Relaxed structures from a DFT study of Zn on As's site in As2Se3 (P21/c)

They can include metastable forms and reference structures, such as a clean host or a free molecule. Learned potentials proposed many of the starting structures, and made any amorphous part.

A periodic cell (As47Se72Zn, charge +3), relaxed in r2SCAN+rVV10:
120
Lattice="0.1042 9.9959 12.0943 -0.1042 9.9959 -12.0943 -12.9675 9.9959 -0.0064" pbc="T T T"
Se -2.536 12.063 -10.651
Se -6.44 15.866 -10.233
As -11.316 18.014 -9.262
As -3.926 13.133 -8.978
Se -0.396 10.834 -8.022
Se -4.267 10.95 -7.808
Se -12.727 16.993 -7.527
Se -8.431 16.976 -7.501
Se -6.613 13.794 -7.236
Se -2.421 13.816 -7.174
As -2.133 11.516 -6.514
As -6.069 11.78 -6.134
As -10.372 21.717 -6.124
As -2.527 8.123 -5.959
As -11.318 18.217 -5.936
As -7.027 18.193 -5.895
Se -1.951 6.118 -4.84
Se -6.409 16.138 -4.837
Se -1.973 16.087 -4.801
Se -10.759 16.176 -4.83
Se -8.929 12.952 -4.557
Se -8.932 22.97 -4.586
Se -4.696 12.909 -4.482
Se -4.209 9.062 -4.279
Se -4.178 18.983 -4.168
Se -12.853 19.105 -4.215
Se -8.553 19.06 -4.196
As -4.802 6.922 -3.197
As -0.382 6.984 -3.193
As -4.822 16.889 -3.169
As -9.142 16.956 -3.183
As -0.419 16.953 -3.155
As -6.023 21.909 -2.861
As -6.231 11.941 -2.83
As -10.383 11.955 -2.835
Se -1.356 11.962 -2.849
As -10.309 21.994 -2.837
Zn -2.908 10.041 -2.399
Se -2.3 4.078 -1.895
Se -2.379 13.884 -1.908
Se -10.875 24.124 -1.854
Se -10.95 14.08 -1.843
Se -6.661 14.056 -1.799
Se -6.179 7.935 -1.46
Se -1.94 7.911 -1.492
Se -6.21 17.928 -1.45
Se -1.876 17.917 -1.455
Se -10.528 18.005 -1.46
Se -0.148 1.188 -1.161
Se -8.771 21.181 -1.159
Se -4.457 21.161 -1.17
Se -8.839 11.175 -1.128
Se -4.692 11.072 -1.047
Se -12.95 21.185 -1.028
As -3.84 3.266 -0.198
As -3.809 13.122 -0.089
As -12.495 13.248 -0.136
As -8.222 13.242 -0.084
As -8.07 23.234 -0.132
As -12.343 23.322 -0.1
As -9.172 16.744 0.136
As -0.455 16.718 0.134
As -9.113 26.733 0.138
As -4.795 6.702 0.173
As -0.377 6.791 0.248
As -4.811 16.722 0.159
Se -4.145 8.746 1.238
Se -8.446 8.79 1.189
Se -8.493 18.781 1.189
Se -4.142 18.776 1.186
Se -12.846 18.877 1.25
Se -12.774 28.773 1.155
Se -6.828 12.042 1.536
Se -2.4 11.971 1.507
Se -11.121 12.054 1.522
Se -11.023 22.015 1.487
Se -6.693 21.969 1.483
Se -10.791 15.94 1.808
Se -1.926 5.901 1.883
Se -6.326 15.88 1.883
Se -1.96 15.87 1.858
Se -10.618 25.884 1.862
As -2.533 18 2.814
As -6.908 7.99 2.879
As -2.566 7.993 2.918
As -6.932 17.994 2.861
As -11.234 18.056 2.893
As -12.583 13.021 3.225
As -3.841 12.983 3.229
As -12.442 23.025 3.23
As -8.113 22.994 3.19
As -8.202 13.061 3.271
Se -8.81 10.919 4.208
Se -4.414 10.857 4.202
Se -0.052 10.898 4.199
Se -8.69 20.883 4.2
Se -3.966 6.921 4.604
Se -12.627 17.016 4.6
Se -8.354 16.979 4.577
Se -3.91 16.999 4.587
Se -6.559 13.767 4.9
Se -2.254 13.76 4.88
Se -10.85 23.782 4.887
Se -11.096 13.742 4.986
As -5.925 11.696 5.923
As -1.59 11.706 5.918
As -10.219 21.719 5.919
As -2.559 8.123 6.222
As -6.977 18.231 6.157
As -11.237 18.25 6.207
Se -10.574 16.186 7.227
Se -6.234 16.193 7.2
Se -4.512 12.917 7.511
Se -0.192 12.932 7.517
Se -12.763 19.075 7.919
Se -8.432 19.072 7.912
As -9.013 16.951 8.912
As -1.61 11.935 9.24
Se -6.49 14.051 10.212
Se -10.407 17.97 10.635

A periodic cell (As23Se36Zn, charge -1), relaxed in r2SCAN+rVV10:
60
Lattice="0 9.9959 0 0.1042 0 12.0943 12.9675 0 0.0064" pbc="T T T"
As 12.328 6.719 0.12
As 3.768 6.688 0.157
As 8.105 6.769 0.154
Se 0.091 8.759 1.183
Se 4.398 8.75 1.192
Se 8.735 8.848 1.168
Se 1.979 1.919 1.523
Se 6.226 1.94 1.451
Se 10.564 2.011 1.486
Se 2.223 5.854 1.85
Se 6.602 5.903 1.874
Se 10.826 5.931 1.872
As 1.619 7.966 2.864
As 5.982 8.013 2.866
As 10.291 8.064 2.858
As 0.582 2.983 3.197
As 4.775 2.954 3.176
As 9.114 2.989 3.176
Se 4.247 0.844 4.224
Se 8.487 0.878 4.18
Se 12.911 0.892 4.217
Se 0.225 6.955 4.596
Se 4.593 6.989 4.59
Se 8.888 7.02 4.576
Se 2.212 3.79 4.806
Se 6.329 3.784 4.85
Se 10.667 3.741 4.858
As 2.711 1.748 5.932
As 7.003 1.746 5.903
As 11.38 1.721 5.952
As 1.63 8.174 6.2
As 5.995 8.188 6.208
As 10.291 8.222 6.186
Se 6.68 6.136 7.239
Se 10.926 6.167 7.244
Se 12.855 2.993 7.33
Se 2.293 6.123 7.254
Se 8.454 2.941 7.48
Se 4.11 2.915 7.569
Se 4.473 9.015 7.921
Se 0.139 9.064 7.904
Se 8.768 9.081 7.89
As 3.875 6.892 8.912
As 8.225 6.96 8.921
As 12.472 6.964 8.93
As 7.137 1.903 9.239
As 2.657 1.901 9.264
Zn 11.84 2.619 9.43
Se 6.481 3.999 10.245
Se 2.085 4.008 10.28
Se 10.664 4.419 10.428
Se 2.478 7.905 10.636
Se 6.785 7.95 10.631
Se 11.109 8.054 10.634
Se 8.898 1.233 10.745
Se 4.248 1.123 10.918
Se 12.861 1.118 10.953
As 4.945 3.165 11.946
As 0.609 3.085 12.037
As 9.268 3.256 11.977

A periodic cell (As23Se36Zn, charge +1), relaxed in r2SCAN+rVV10:
60
Lattice="0 9.9959 0 0.1042 0 12.0943 12.9675 0 0.0064" pbc="T T T"
As 3.761 6.788 0.093
As 8.102 6.794 0.096
As 12.367 6.799 0.123
Se 4.41 8.825 1.154
Se 8.755 8.831 1.152
Se 0.032 8.776 1.257
Se 6.332 2.049 1.386
Se 2.019 1.759 1.517
Se 10.588 1.968 1.56
Se 2.271 5.91 1.814
Se 6.566 5.92 1.792
Se 10.855 5.895 1.828
As 5.978 8.022 2.814
As 1.661 7.988 2.866
As 10.285 8.003 2.855
As 0.479 2.854 3.125
As 4.931 3.038 3.154
As 9.103 3.032 3.197
Se 12.88 0.752 4.15
Se 8.447 0.874 4.097
Se 4.408 0.904 4.19
Se 4.582 7.002 4.54
Se 0.266 6.942 4.562
Se 8.887 6.941 4.556
Se 2.098 3.706 4.717
Se 10.702 3.672 4.883
Se 6.45 3.843 4.851
As 11.282 1.523 5.811
As 2.785 1.709 5.849
As 7.021 1.717 5.836
As 10.341 8.116 6.145
As 5.975 8.226 6.146
As 1.633 8.217 6.154
Se 2.31 6.171 7.18
Se 6.634 6.202 7.233
Se 10.969 6.091 7.257
Se 12.637 2.552 7.495
Se 4.138 2.938 7.479
Se 8.512 3.037 7.46
Se 8.818 9.075 7.814
Se 0.111 9.041 7.879
Se 4.456 9.088 7.851
Zn 10.733 2.418 8.863
As 12.53 6.942 8.907
As 3.858 6.98 8.861
As 8.201 7.009 8.893
As 2.724 1.998 9.247
As 7.207 1.973 9.224
Se 2.141 4.235 10.005
Se 6.679 4.073 10.24
Se 9.244 1.266 10.523
Se 11.267 4.206 10.549
Se 2.457 8.012 10.585
Se 6.81 8.04 10.602
Se 11.154 8.059 10.604
Se 4.37 1.258 10.862
As 0.505 3.798 11.712
Se 0.654 1.418 11.796
As 5.047 3.299 11.899
As 9.512 3.216 11.996

A periodic cell (As47Se72Zn, charge +1), relaxed in r2SCAN+rVV10:
120
Lattice="0.1042 9.9959 12.0943 -0.1042 9.9959 -12.0943 -12.9675 9.9959 -0.0064" pbc="T T T"
Se -12.915 18.895 -10.856
Se -2.472 12.032 -10.642
Se -6.452 15.909 -10.253
As -11.346 18.033 -9.216
As -3.888 13.043 -8.931
Se -4.559 10.892 -8.01
Se -0.076 10.859 -7.985
Se -12.771 17.005 -7.512
Se -8.441 16.995 -7.509
Se -2.307 13.688 -7.224
Se -6.597 13.817 -7.227
As -1.689 11.552 -6.299
As -5.981 11.709 -6.262
As -10.312 21.7 -6.196
As -2.677 8.187 -5.929
As -11.387 18.224 -5.892
As -7.06 18.232 -5.903
Se -10.74 16.153 -4.877
Se -2.117 6.145 -4.827
Se -6.42 16.188 -4.835
Se -2.051 16.154 -4.835
Se -0.436 12.621 -4.56
Se -8.89 12.971 -4.613
Se -4.519 13.017 -4.631
Se -8.96 22.935 -4.558
Se -4.223 9.11 -4.246
Se -12.909 19.034 -4.157
Se -8.578 19.065 -4.175
Se -4.213 19.069 -4.191
As -0.498 6.909 -3.186
As -4.829 7.026 -3.188
Zn -2.325 12.415 -3.195
As -9.17 16.939 -3.202
As -4.83 16.971 -3.184
As -0.499 17.024 -3.185
As -10.27 11.959 -2.857
As -5.833 11.96 -2.843
As -10.383 21.985 -2.812
As -6.009 21.993 -2.836
Se -10.949 24.229 -2.041
Se -10.851 14.079 -1.876
Se -2.248 4.088 -1.849
Se -6.412 14.034 -1.818
Se -6.229 8.046 -1.462
Se -3.8 11.259 -1.533
Se -1.824 14.223 -1.483
Se -10.578 17.932 -1.461
Se -6.227 17.965 -1.452
Se -1.894 18.095 -1.479
Se -1.89 7.938 -1.449
Se -0.041 1.194 -1.172
Se -8.643 11.177 -1.231
Se -8.744 21.242 -1.188
Se -4.433 21.2 -1.18
Se -12.475 21.433 -0.267
As -12.578 23.819 -0.321
As -3.774 3.262 -0.136
As -12.359 13.248 -0.14
As -8.026 13.211 -0.139
As -8.09 23.283 -0.135
As -3.558 13.194 -0.027
As -0.562 6.629 0.131
As -4.844 6.773 0.113
As -9.155 16.707 0.115
As -4.801 16.75 0.13
As -0.485 16.896 0.124
As -9.155 26.776 0.126
Se -8.518 8.824 1.203
Se -4.191 8.81 1.186
Se -12.887 18.662 1.198
Se -8.512 18.758 1.169
Se -4.18 18.802 1.192
Se -10.943 12.04 1.448
Se -6.687 22.033 1.439
Se -6.661 11.974 1.471
Se -2.371 11.934 1.618
Se -10.974 21.642 1.566
Se -6.311 15.882 1.846
Se -1.963 15.94 1.837
Se -10.667 25.926 1.844
Se -2.095 5.85 1.866
Se -10.633 15.84 1.856
As -11.26 17.948 2.842
As -6.932 17.991 2.837
As -6.937 8.019 2.855
As -2.632 7.98 2.861
As -2.603 18.027 2.861
As -12.373 13.018 3.184
As -8.061 12.995 3.209
As -12.488 22.805 3.165
As -8.057 23.04 3.183
As -3.823 13.007 3.286
Se -8.659 10.873 4.2
Se -8.625 20.915 4.191
Se -0.132 10.772 4.286
Se -4.4 10.88 4.252
Se -4.042 6.969 4.594
Se -12.65 16.949 4.579
Se -8.334 16.99 4.571
Se -3.995 16.976 4.573
Se -10.893 23.712 4.752
Se -10.812 13.772 4.869
Se -6.515 13.791 4.89
Se -2.174 13.775 4.884
As -10.185 21.723 5.902
As -5.9 11.739 5.976
As -1.613 11.722 5.989
As -11.269 18.245 6.139
As -2.622 8.189 6.177
As -6.937 18.238 6.153
Se -10.632 16.216 7.227
Se -6.293 16.207 7.244
Se -0.153 12.947 7.526
Se -4.489 12.994 7.537
Se -12.778 19.111 7.856
Se -8.45 19.112 7.86
As -9.048 17.01 8.882
As -1.539 11.957 9.28
Se -6.487 14.13 10.233
Se -10.435 18.03 10.62

A periodic cell (As23Se36Zn, charge +3), relaxed in r2SCAN+rVV10:
60
Lattice="0 9.9959 0 0.1042 0 12.0943 12.9675 0 0.0064" pbc="T T T"
As 0.776 3.587 0.035
As 3.875 6.922 0.095
As 12.43 6.919 0.074
As 8.091 6.782 0.188
Se 0.031 8.995 1.084
Se 8.748 8.825 1.245
Se 4.524 8.953 1.204
Se 2.139 2.223 1.518
Se 6.303 2.204 1.521
Se 10.532 2.006 1.571
Se 2.295 6.075 1.74
Se 10.99 5.957 1.791
Se 6.544 5.953 1.882
As 1.698 8.213 2.651
As 10.355 8.018 2.855
As 5.998 8.084 2.883
As 9.152 3.036 3.336
As 0.65 3.093 3.271
As 4.898 3.206 3.267
Se 0.364 0.83 4.064
Se 8.304 0.893 4.086
Se 4.311 1.066 4.253
Se 0.43 7.081 4.443
Se 9.001 6.86 4.553
Se 4.533 7.035 4.595
Se 6.481 3.891 4.969
Se 2.11 3.951 4.993
Se 10.854 3.338 5.089
As 11.286 0.996 5.334
As 6.928 1.723 5.887
As 1.998 8.189 5.863
As 2.823 1.91 6.008
As 10.419 7.96 6.153
As 6.019 8.248 6.151
Se 6.641 6.224 7.278
Se 2.217 6.363 7.343
Se 11.023 5.998 7.355
Se 8.479 2.844 7.59
Se 4.234 3.166 7.595
Se 12.213 1.169 7.666
Se 8.806 9.025 7.733
Se 4.555 9.22 7.843
Se 0.444 9.093 7.881
Zn 9.956 1.196 8.828
As 3.95 7.158 8.915
As 8.207 6.986 8.951
As 12.441 7.009 8.996
As 6.812 2.044 9.286
As 2.809 2.194 9.325
Se 11.15 3.35 10.209
Se 6.559 4.204 10.273
Se 2.29 4.335 10.299
Se 6.817 8.015 10.643
Se 11.035 8.119 10.592
Se 2.584 8.188 10.626
Se 8.492 1.079 10.9
Se 4.363 1.364 10.99
Se 12.704 1.786 11.023
As 9.352 3.114 11.964
As 5.006 3.448 12.022

A periodic cell (As23Se36Zn, charge +3), relaxed in HSE06:
60
Lattice="0 9.9959 0 0.1042 0 12.0943 12.9675 0 0.0064" pbc="T T T"
As 3.793 6.85 0.111
As 8.158 6.774 0.171
As 12.667 6.854 0.235
Se 8.842 8.804 1.205
Se 4.453 8.873 1.168
Se 0.13 8.959 1.199
Se 10.617 2.151 1.407
Se 6.226 2.122 1.474
Se 1.919 2.184 1.484
Se 6.593 5.978 1.833
Se 11.094 5.984 1.847
Se 2.166 6.073 1.77
As 6.001 8.077 2.828
As 10.454 8.071 2.833
As 1.725 8.178 2.847
As 9.211 3.236 3.063
As 0.467 3.143 3.194
As 4.853 3.139 3.194
Se 12.752 0.977 4.036
Se 4.255 1.026 4.156
Se 8.885 1.067 4.214
Se 4.612 7.061 4.538
Se 9.097 7.031 4.566
Se 0.361 7.119 4.558
Se 6.526 3.851 4.804
Se 2.007 3.831 4.907
Se 10.694 3.894 4.852
As 10.978 1.605 5.511
As 2.781 1.81 5.899
As 7.074 1.829 5.867
As 10.578 8.113 6.139
As 5.992 8.264 6.136
As 1.77 8.304 6.158
Se 6.698 6.24 7.194
Se 2.345 6.261 7.227
Se 11.183 6.135 7.276
Se 8.436 2.915 7.534
Se 4.222 3.013 7.464
Se 8.895 9.024 7.771
Se 0.222 9.135 7.858
Se 4.519 9.108 7.855
As 8.252 6.938 8.874
As 3.932 7.022 8.881
As 12.739 7.03 8.896
Se 11.789 1.946 9.178
As 6.933 1.953 9.186
As 2.829 2.059 9.211
Zn 10.238 0.014 9.654
Se 10.774 3.871 10.054
Se 6.514 4.073 10.19
Se 2.261 4.177 10.191
Se 11.174 7.886 10.58
Se 6.917 7.964 10.605
Se 2.561 8.075 10.587
Se 4.329 1.265 10.911
Se 8.463 1.128 10.973
Se 0.182 1.276 11.025
As 9.297 3.209 11.849
As 4.984 3.328 11.922
As 0.747 3.416 11.909

A periodic cell (As23Se36Zn, charge +1), relaxed in HSE06:
60
Lattice="0 9.9959 0 0.1042 0 12.0943 12.9675 0 0.0064" pbc="T T T"
As 0.897 3.64 0.103
As 3.85 6.84 0.144
As 8.162 6.717 0.169
As 12.498 6.779 0.168
Se 0.092 8.877 1.133
Se 8.827 8.766 1.17
Se 4.542 8.866 1.184
Se 6.24 2.045 1.519
Se 2.066 2.068 1.505
Se 10.435 1.972 1.559
Se 6.606 5.931 1.857
Se 11 5.92 1.874
Se 2.356 6.057 1.878
As 1.671 8.163 2.813
As 6.07 8.043 2.854
As 10.378 8.009 2.858
As 0.612 3.016 3.226
As 8.997 3.031 3.215
As 4.805 3.082 3.202
Se 0.078 0.863 4.09
Se 8.305 0.894 4.086
Se 4.278 0.973 4.243
Se 9.004 6.951 4.559
Se 0.361 7.084 4.55
Se 4.642 7.087 4.567
Se 10.646 3.605 4.853
Se 2.127 3.831 4.902
Se 6.343 3.827 4.891
As 11.255 1.441 5.629
As 6.873 1.696 5.811
As 2.738 1.787 5.946
As 10.437 8.049 6.195
As 1.694 8.25 6.23
As 6.044 8.244 6.188
Se 11.06 6.007 7.247
Se 2.428 6.211 7.221
Se 6.658 6.202 7.235
Se 12.379 2.253 7.538
Se 8.269 3.028 7.483
Se 4.147 2.967 7.568
Se 0.127 8.924 7.944
Se 8.898 8.957 7.856
Se 4.553 9.1 7.896
Zn 10.313 2.221 8.705
As 12.613 6.797 8.918
As 8.247 6.901 8.903
As 3.954 7.007 8.903
As 6.959 1.959 9.241
As 2.776 2.076 9.347
Se 6.524 4.048 10.275
Se 2.418 4.23 10.334
Se 8.901 1.148 10.572
Se 11.087 3.861 10.586
Se 11.19 7.828 10.601
Se 6.899 7.912 10.638
Se 2.551 8.004 10.616
Se 4.351 1.232 10.956
Se 12.578 2.091 11.005
As 9.227 3.075 12.016
As 4.989 3.272 12.004

A periodic cell (As23Se36Zn, net moment 1 μB), relaxed in HSE06:
60
Lattice="0 9.9959 0 0.1042 0 12.0943 12.9675 0 0.0064" pbc="T T T"
As 8.077 6.795 0.141
As 12.319 6.825 0.119
As 3.723 6.741 0.159
Se 4.371 8.78 1.193
Se 8.676 8.852 1.168
Se 12.935 8.872 1.212
Se 2.009 1.99 1.535
Se 6.26 1.996 1.475
Se 10.653 2.013 1.518
Se 2.136 5.98 1.826
Se 6.561 5.951 1.841
Se 10.809 6.017 1.835
As 1.578 8.081 2.837
As 5.94 8.03 2.857
As 10.237 8.109 2.852
As 0.591 3.002 3.215
As 4.835 3.01 3.168
As 9.205 2.998 3.19
Se 4.279 0.924 4.215
Se 8.535 0.906 4.155
Se 12.958 0.913 4.224
Se 4.566 7.013 4.579
Se 8.883 7.044 4.571
Se 0.221 7.05 4.567
Se 2.176 3.796 4.846
Se 6.412 3.79 4.812
Se 10.722 3.722 4.895
As 7.038 1.747 5.853
As 11.364 1.655 5.91
As 2.759 1.764 5.919
As 1.617 8.199 6.203
As 5.951 8.186 6.201
As 10.28 8.207 6.186
Se 2.223 6.152 7.258
Se 6.63 6.161 7.251
Se 10.907 6.172 7.254
Se 8.483 2.95 7.401
Se 12.73 2.772 7.496
Se 4.179 2.931 7.524
Se 4.421 9.002 7.895
Se 0.096 9.063 7.884
Se 8.738 9.062 7.862
As 3.816 6.908 8.893
As 8.182 6.974 8.908
As 12.444 6.988 8.917
As 7.312 1.913 9.212
As 2.816 1.921 9.254
Zn 11.432 2.375 9.51
Se 2.182 3.999 10.284
Se 6.68 3.966 10.265
Se 9.273 1.312 10.55
Se 10.919 4.462 10.631
Se 2.467 7.933 10.625
Se 6.777 7.958 10.621
Se 11.091 8.088 10.611
Se 0.159 1.096 10.803
Se 4.398 1.156 10.884
As 5.064 3.186 11.909
As 0.7 3.107 11.992
As 9.41 3.257 11.999

A periodic cell (As23Se36Zn, charge -1), relaxed in HSE06:
60
Lattice="0 9.9959 0 0.1042 0 12.0943 12.9675 0 0.0064" pbc="T T T"
As 8.116 6.805 0.144
As 12.355 6.771 0.136
As 3.757 6.715 0.17
Se 0.099 8.799 1.204
Se 4.385 8.769 1.193
Se 8.724 8.873 1.151
Se 2.003 1.996 1.535
Se 6.213 1.979 1.464
Se 10.613 2.028 1.516
Se 2.215 5.909 1.853
Se 6.609 5.966 1.85
Se 10.823 6.017 1.857
As 10.284 8.13 2.839
As 1.617 8.003 2.872
As 5.971 8.047 2.851
As 0.604 3.013 3.208
As 4.772 2.988 3.163
As 9.139 3.019 3.151
Se 8.478 0.926 4.131
Se 4.242 0.902 4.22
Se 12.934 0.933 4.209
Se 0.232 7.004 4.595
Se 4.614 7.017 4.579
Se 8.915 7.092 4.564
Se 10.663 3.749 4.844
Se 2.199 3.797 4.839
Se 6.332 3.799 4.814
As 6.985 1.758 5.836
As 11.349 1.718 5.894
As 2.723 1.766 5.934
As 1.627 8.18 6.209
As 5.981 8.197 6.211
As 10.312 8.238 6.193
Se 6.683 6.169 7.242
Se 10.918 6.19 7.245
Se 2.268 6.14 7.262
Se 8.433 2.942 7.391
Se 12.712 2.891 7.417
Se 4.125 2.905 7.56
Se 0.131 9.049 7.899
Se 4.45 8.995 7.908
Se 8.762 9.078 7.867
As 3.853 6.891 8.903
As 8.224 6.984 8.912
As 12.47 6.968 8.92
As 7.29 1.889 9.214
As 2.684 1.929 9.271
Zn 11.567 2.401 9.485
Se 6.618 3.935 10.259
Se 2.165 4.027 10.287
Se 9.289 1.321 10.497
Se 10.886 4.473 10.594
Se 2.492 7.904 10.635
Se 6.807 7.961 10.622
Se 11.151 8.069 10.631
Se 4.296 1.14 10.886
Se 12.99 1.131 10.971
As 4.998 3.162 11.902
As 0.656 3.124 12.007
As 9.4 3.248 11.956

A periodic cell (As23Se36Zn, net moment 1 μB), relaxed in HSE06:
60
Lattice="0 9.9959 0 0.1042 0 12.0943 12.9675 0 0.0064" pbc="T T T"
As 8.096 6.805 0.148
As 12.347 6.799 0.137
As 3.739 6.74 0.167
Se 4.383 8.791 1.187
Se 0.035 8.851 1.183
Se 8.705 8.863 1.173
Se 1.937 1.992 1.507
Se 6.246 1.998 1.48
Se 10.623 2.037 1.527
Se 2.176 5.935 1.835
Se 6.585 5.952 1.846
Se 10.827 5.998 1.849
As 1.613 8.048 2.827
As 5.952 8.034 2.847
As 10.277 8.108 2.842
As 0.548 2.992 3.221
As 4.822 3.006 3.176
As 9.191 3.012 3.213
Se 4.259 0.913 4.206
Se 8.513 0.914 4.154
Se 12.929 0.886 4.215
Se 0.246 7.027 4.558
Se 4.591 7.015 4.576
Se 8.918 7.046 4.562
Se 6.382 3.801 4.827
Se 10.709 3.715 4.935
Se 2.141 3.786 4.851
As 11.331 1.617 5.9
As 7.014 1.749 5.854
As 2.757 1.757 5.919
As 1.644 8.187 6.186
As 5.981 8.194 6.191
As 10.316 8.196 6.184
Se 2.267 6.148 7.248
Se 6.662 6.172 7.247
Se 10.926 6.167 7.271
Se 8.451 2.946 7.418
Se 12.674 2.702 7.542
Se 4.184 2.933 7.513
Se 0.136 9.039 7.881
Se 4.452 8.996 7.889
Se 8.773 9.063 7.858
As 3.848 6.906 8.897
As 8.207 6.982 8.913
As 12.48 6.974 8.926
As 2.811 1.918 9.239
As 7.251 1.918 9.22
Zn 11.302 2.382 9.526
Se 2.195 3.996 10.273
Se 6.629 3.976 10.267
Se 9.199 1.304 10.584
Se 10.8 4.477 10.597
Se 2.486 7.926 10.622
Se 6.799 7.969 10.623
Se 11.134 8.067 10.622
Se 13.042 1.157 10.78
Se 4.374 1.154 10.892
As 5.03 3.185 11.923
As 0.656 3.151 11.956
As 9.345 3.27 12.016

A periodic cell (As23Se36Zn, charge +2, net moment 1 μB), relaxed in HSE06:
60
Lattice="0 9.9959 0 0.1042 0 12.0943 12.9675 0 0.0064" pbc="T T T"
As 0.78 3.558 0.059
As 3.866 6.864 0.142
As 8.189 6.775 0.188
As 12.543 6.797 0.155
Se 0.123 8.896 1.116
Se 8.875 8.814 1.202
Se 4.536 8.893 1.195
Se 2.081 2.144 1.522
Se 10.441 2.07 1.539
Se 6.228 2.187 1.534
Se 2.342 6.065 1.846
Se 11.048 5.947 1.862
Se 6.634 5.986 1.867
As 10.465 8.047 2.837
As 1.714 8.181 2.784
As 6.069 8.091 2.863
As 0.6 3.039 3.242
As 4.804 3.189 3.243
As 9.034 3.085 3.256
Se 8.238 0.955 4.038
Se 0.175 0.832 4.052
Se 4.256 1.053 4.217
Se 0.397 7.106 4.541
Se 9.1 7.001 4.563
Se 4.658 7.099 4.577
Se 6.354 3.9 4.944
Se 10.707 3.464 4.97
Se 2.058 3.881 4.953
As 11.187 1.181 5.413
As 6.857 1.751 5.832
As 2.767 1.848 5.957
As 10.537 8.045 6.185
As 1.797 8.254 6.156
As 6.053 8.286 6.174
Se 2.458 6.244 7.235
Se 11.074 6.024 7.307
Se 6.749 6.277 7.26
Se 8.327 2.913 7.531
Se 12.141 1.589 7.584
Se 4.151 3.052 7.581
Se 8.902 9.044 7.737
Se 4.573 9.142 7.888
Se 0.308 8.945 7.989
Zn 9.967 1.352 8.67
As 8.298 7.016 8.947
As 3.998 7.052 8.911
As 12.598 6.827 8.971
As 6.823 2.018 9.27
As 2.787 2.108 9.341
Se 11.108 3.602 10.35
Se 6.475 4.142 10.259
Se 2.3 4.239 10.321
Se 11.205 7.897 10.623
Se 2.587 8.043 10.614
Se 6.914 7.987 10.659
Se 8.605 1.145 10.784
Se 4.338 1.314 10.997
Se 12.58 1.894 10.976
As 9.292 3.176 11.934
As 4.955 3.385 12.012

A periodic cell (As23Se36Zn, charge +3), relaxed in DD-RSH-CAM:
60
Lattice="0 9.9959 0 0.1042 0 12.0943 12.9675 0 0.0064" pbc="T T T"
As 3.794 6.852 0.112
As 8.158 6.776 0.17
As 12.672 6.848 0.238
Se 8.843 8.804 1.204
Se 4.453 8.876 1.169
Se 0.13 8.955 1.197
Se 10.613 2.152 1.405
Se 6.225 2.123 1.472
Se 1.919 2.182 1.487
Se 6.593 5.98 1.831
Se 11.095 5.983 1.85
Se 2.174 6.075 1.776
As 5.999 8.078 2.828
As 10.454 8.069 2.832
As 1.724 8.18 2.848
As 9.212 3.238 3.063
As 0.467 3.143 3.195
As 4.854 3.139 3.194
Se 12.751 0.978 4.034
Se 4.254 1.027 4.156
Se 8.884 1.069 4.214
Se 4.611 7.059 4.537
Se 9.098 7.025 4.562
Se 0.363 7.118 4.559
Se 6.527 3.851 4.803
Se 2.006 3.833 4.906
Se 10.696 3.894 4.851
As 10.978 1.605 5.51
As 2.779 1.813 5.898
As 7.074 1.83 5.868
As 10.574 8.108 6.138
As 5.99 8.258 6.136
As 1.769 8.303 6.161
Se 6.689 6.233 7.195
Se 2.347 6.26 7.226
Se 11.182 6.13 7.276
Se 8.436 2.915 7.536
Se 4.22 3.016 7.463
Se 8.885 9.013 7.76
Se 0.219 9.128 7.863
Se 4.519 9.106 7.854
As 8.247 6.931 8.869
As 3.931 7.022 8.882
As 12.742 7.018 8.893
As 6.93 1.959 9.188
Se 11.8 1.968 9.176
As 2.83 2.059 9.212
Zn 10.247 0.011 9.653
Se 10.778 3.883 10.057
Se 6.507 4.079 10.189
Se 2.263 4.177 10.192
Se 11.181 7.862 10.585
Se 6.92 7.967 10.603
Se 2.561 8.076 10.588
Se 4.331 1.266 10.91
Se 8.457 1.14 10.977
Se 0.182 1.284 11.02
As 9.296 3.219 11.848
As 4.981 3.329 11.923
As 0.753 3.418 11.913

A periodic cell (As23Se36Zn, charge +1), relaxed in DD-RSH-CAM:
60
Lattice="0 9.9959 0 0.1042 0 12.0943 12.9675 0 0.0064" pbc="T T T"
As 0.897 3.645 0.1
As 3.854 6.841 0.14
As 8.164 6.714 0.164
As 12.499 6.773 0.156
Se 0.094 8.864 1.132
Se 8.828 8.763 1.166
Se 4.542 8.864 1.186
Se 6.237 2.042 1.516
Se 2.06 2.062 1.49
Se 10.431 1.975 1.566
Se 6.611 5.934 1.859
Se 11.006 5.93 1.873
Se 2.355 6.064 1.874
As 1.675 8.167 2.82
As 6.068 8.042 2.856
As 10.374 8.012 2.863
As 0.615 3.02 3.217
As 8.995 3.031 3.222
As 4.801 3.084 3.201
Se 0.078 0.868 4.078
Se 8.306 0.895 4.099
Se 4.273 0.974 4.244
Se 0.363 7.075 4.549
Se 9.005 6.945 4.564
Se 4.641 7.087 4.57
Se 10.651 3.61 4.848
Se 2.119 3.83 4.905
Se 6.338 3.83 4.893
As 11.265 1.448 5.63
As 6.864 1.697 5.813
As 2.734 1.786 5.949
As 10.44 8.045 6.197
As 1.693 8.248 6.23
As 6.044 8.244 6.19
Se 11.055 5.998 7.25
Se 2.426 6.209 7.223
Se 6.662 6.202 7.234
Se 12.4 2.268 7.531
Se 8.267 3.027 7.479
Se 4.142 2.972 7.571
Se 8.9 8.96 7.852
Se 4.55 9.098 7.896
Se 0.133 8.925 7.951
Zn 10.321 2.205 8.706
As 12.611 6.793 8.915
As 8.249 6.905 8.9
As 3.951 7.006 8.902
As 6.951 1.955 9.236
As 2.767 2.071 9.346
Se 6.529 4.045 10.277
Se 2.415 4.229 10.329
Se 8.885 1.153 10.591
Se 11.1 3.854 10.591
Se 11.192 7.835 10.597
Se 6.902 7.913 10.635
Se 2.554 8.012 10.617
Se 4.348 1.225 10.951
Se 12.584 2.09 11.01
As 9.228 3.084 12.026
As 4.986 3.269 11.999
